Relaxed structures: Al5P2As3

Films of Al5P2As3 with (11-20) faces were cut to different thicknesses. Each has the bulk's composition, and bare surfaces. Indices refer to the conventional cell of the ordered crystal (R3m). On the cubic axes of the simpler crystal in which P and As aren't told apart, (11-20) is of the type {110}. The in-plane lattice was held at the bulk's, and all atoms relaxed.

The (11-20) surface of Al5P2As3 (R3m), 4.0 Å film, relaxed in PBE (VASP):
20
Lattice="16.4454 0 0 -0.9671 6.8394 0 0 0 14.994" pbc="T T F"
As 8.542 2.533 6.213
As 1.778 3.929 6.222
As 11.458 5.337 6.213
P 15.316 1.213 6.406
P 4.676 6.638 6.405
Al 6.428 1.84 7.247
Al 9.346 4.615 7.239
Al 13.239 0.559 7.267
Al -0.341 3.25 7.254
Al 2.596 5.993 7.261
Al 3.079 2.573 7.733
Al 12.756 3.979 7.727
Al 5.944 5.26 7.747
Al -0.824 6.67 7.74
Al 9.83 1.195 7.755
P 5.16 3.218 8.589
P 14.833 4.633 8.588
As 2.262 0.509 8.772
As 11.941 1.917 8.781
As 8.058 5.952 8.781

The (11-20) surface of Al5P2As3 (R3m), 6.0 Å film, relaxed in PBE (VASP):
30
Lattice="16.4454 0 0 -0.9671 6.8394 0 0 0 16.988" pbc="T T F"
As 8.67 2.36 6.227
As 1.948 3.734 6.235
As 11.677 5.11 6.23
P 15.478 1.057 6.383
P 4.823 6.507 6.383
Al 13.256 0.543 6.879
Al 6.374 1.875 6.922
Al -0.354 3.256 6.925
Al 9.357 4.622 6.857
Al 2.599 5.998 6.878
Al 16.237 0.166 8.494
As 2.27 0.494 8.494
Al 9.459 1.573 8.494
As 11.949 1.879 8.494
Al 2.768 2.94 8.494
P 5.171 3.217 8.494
Al 12.481 4.32 8.494
P 14.884 4.6 8.494
Al 5.585 5.618 8.494
As 8.07 5.95 8.494
Al 13.256 0.543 10.109
Al 6.374 1.875 10.066
Al -0.354 3.256 10.063
Al 9.357 4.622 10.131
Al 2.599 5.998 10.11
P 15.478 1.057 10.605
P 4.823 6.507 10.605
As 8.67 2.36 10.761
As 1.948 3.734 10.753
As 11.677 5.11 10.758

The (11-20) surface of Al5P2As3 (R3m), 8.0 Å film, relaxed in PBE (VASP):
40
Lattice="16.4454 0 0 -0.9671 6.8394 0 0 0 18.982" pbc="T T F"
As 8.68 2.355 6.187
As 1.943 3.74 6.192
As 11.661 5.12 6.181
P 15.5 1.05 6.407
P 4.816 6.507 6.405
Al 13.306 0.49 6.981
Al 6.442 1.83 7.043
Al -0.296 3.214 7.05
Al 9.394 4.568 6.954
Al 2.625 5.945 6.992
Al 9.556 1.489 8.341
Al 2.843 2.863 8.335
Al 12.532 4.246 8.337
Al 16.298 0.099 8.423
Al 5.636 5.552 8.411
As 12.014 1.829 8.55
P 5.217 3.171 8.544
P 14.907 4.557 8.54
As 8.102 5.901 8.544
As 2.315 0.449 8.569
P 15.39 1.137 10.443
As 8.586 2.482 10.438
As 1.832 3.869 10.413
As 11.531 5.248 10.432
P 4.733 6.591 10.438
Al 13.015 0.826 10.645
Al 6.119 2.133 10.571
Al 15.815 3.518 10.559
Al 9.072 4.908 10.641
Al 2.36 6.283 10.647
Al 5.958 5.25 11.939
Al -0.78 6.634 11.932
Al 9.878 1.148 12.028
Al 3.108 2.526 11.99
Al 12.822 3.909 12.001
P 5.299 3.087 12.577
P 15.016 4.47 12.575
As 2.426 0.32 12.79
As 12.145 1.7 12.801
As 8.197 5.775 12.795
